Relaxed structures: WMoSe3Te

A uniaxial stress strained WMoSe3Te along [0001]. Positive strain is tensile. The atoms and the rest of the lattice relaxed, so that the only stress is the imposed one.

WMoSe3Te (P3m1), -0.8% uniaxial strain along [0001], relaxed in PBE+D3(BJ) (VASP):
{"group": "P3m1", "cell": {"a": 3.333, "c": 12.909}, "sites": [["Mo", "1a", 0, 0, 0.7391], ["Se", "1a", 0, 0, 0.1252], ["Se", "1a", 0, 0, 0.3833], ["Se", "1c", "2/3", "1/3", 0.6122], ["Te", "1c", "2/3", "1/3", 0.886], ["W", "1c", "2/3", "1/3", 0.2542]]}

WMoSe3Te (P3m1), -1.6% uniaxial strain along [0001], relaxed in PBE+D3(BJ) (VASP):
{"group": "P3m1", "cell": {"a": 3.335, "c": 12.805}, "sites": [["Mo", "1a", 0, 0, 0.7391], ["Se", "1a", 0, 0, 0.1243], ["Se", "1a", 0, 0, 0.3842], ["Se", "1c", "2/3", "1/3", 0.6114], ["Te", "1c", "2/3", "1/3", 0.8869], ["W", "1c", "2/3", "1/3", 0.2542]]}

WMoSe3Te (P3m1), -2.4% uniaxial strain along [0001], relaxed in PBE+D3(BJ) (VASP):
{"group": "P3m1", "cell": {"a": 3.337, "c": 12.701}, "sites": [["Mo", "1a", 0, 0, 0.739], ["Se", "1a", 0, 0, 0.1235], ["Se", "1a", 0, 0, 0.385], ["Se", "1c", "2/3", "1/3", 0.6105], ["Te", "1c", "2/3", "1/3", 0.8877], ["W", "1c", "2/3", "1/3", 0.2542]]}

WMoSe3Te (P3m1), -2.4% uniaxial strain along [0001], other dimensions held, relaxed in PBE+D3(BJ) (VASP):
{"group": "P3m1", "cell": {"a": 3.331, "c": 12.701}, "sites": [["Mo", "1a", 0, 0, 0.739], ["Se", "1a", 0, 0, 0.1234], ["Se", "1a", 0, 0, 0.3852], ["Se", "1c", "2/3", "1/3", 0.6103], ["Te", "1c", "2/3", "1/3", 0.8879], ["W", "1c", "2/3", "1/3", 0.2542]]}
